Relaxed structures: NiAlSn

One point defect at a time was put into NiAlSn: Ni vacancy; Sn-on-Ni antisite; Sn vacancy. The perfect cell has 24 atoms. Its lattice was held, and the atoms relaxed.

A neutral Ni vacancy in NiAlSn (F-43m), 24-atom cell, relaxed in r2SCAN (VASP):
{"group": "F-43m", "cell": {"a": 11.785}, "sites": [["Al", "16e", 0.1279, 0.1279, 0.6279], ["Al", "16e", 0.1302, 0.1302, 0.1302], ["Ni", "4b", 0, 0, 0.5], ["Ni", "24g", 0.0004, 0.25, 0.75], ["Sn", "16e", 0.1197, 0.1197, 0.8803], ["Sn", "16e", 0.1233, 0.1233, 0.3767]]}

A neutral Ni vacancy in NiAlSn (F-43m), 24-atom cell, relaxed in PBEsol (VASP):
{"group": "F-43m", "cell": {"a": 11.754}, "sites": [["Al", "16e", 0.1283, 0.1283, 0.6283], ["Al", "16e", 0.1304, 0.1304, 0.1304], ["Ni", "4b", 0, 0, 0.5], ["Ni", "24g", 0.0006, 0.25, 0.75], ["Sn", "16e", 0.1188, 0.1188, 0.8812], ["Sn", "16e", 0.1231, 0.1231, 0.3769]]}

A neutral Sn-on-Ni antisite in NiAlSn (F-43m), 24-atom cell, relaxed in r2SCAN (VASP):
{"group": "F-43m", "cell": {"a": 11.785}, "sites": [["Al", "16e", 0.1214, 0.1214, 0.6214], ["Al", "16e", 0.1375, 0.1375, 0.1375], ["Ni", "4b", 0, 0, 0.5], ["Ni", "24g", 0.0022, 0.25, 0.25], ["Sn", "4a", 0, 0, 0], ["Sn", "16e", 0.1227, 0.1227, 0.3773], ["Sn", "16e", 0.1366, 0.1366, 0.8634]]}

A neutral Sn-on-Ni antisite in NiAlSn (F-43m), 24-atom cell, relaxed in PBEsol (VASP):
{"group": "F-43m", "cell": {"a": 11.754}, "sites": [["Al", "16e", 0.1213, 0.1213, 0.6213], ["Al", "16e", 0.1373, 0.1373, 0.1373], ["Ni", "4b", 0, 0, 0.5], ["Ni", "24g", 0.0022, 0.25, 0.25], ["Sn", "4a", 0, 0, 0], ["Sn", "16e", 0.1228, 0.1228, 0.3772], ["Sn", "16e", 0.1367, 0.1367, 0.8633]]}

A neutral Sn vacancy in NiAlSn (F-43m), 24-atom cell, relaxed in r2SCAN (VASP):
{"group": "F-43m", "cell": {"a": 11.785}, "sites": [["Al", "4c", 0.25, 0.25, 0.25], ["Al", "4d", 0.25, 0.25, 0.75], ["Al", "24f", 0, 0, 0.2447], ["Ni", "16e", 0.1249, 0.1249, 0.6249], ["Ni", "16e", 0.1266, 0.1266, 0.1266], ["Sn", "4b", 0, 0, 0.5], ["Sn", "24g", 0.0014, 0.25, 0.75]]}

A neutral Sn vacancy in NiAlSn (F-43m), 24-atom cell, relaxed in PBEsol (VASP):
{"group": "F-43m", "cell": {"a": 11.754}, "sites": [["Al", "4c", 0.25, 0.25, 0.25], ["Al", "4d", 0.25, 0.25, 0.75], ["Al", "24f", 0, 0, 0.2432], ["Ni", "16e", 0.1249, 0.1249, 0.6249], ["Ni", "16e", 0.1267, 0.1267, 0.1267], ["Sn", "4b", 0, 0, 0.5], ["Sn", "24g", 0.0013, 0.25, 0.75]]}
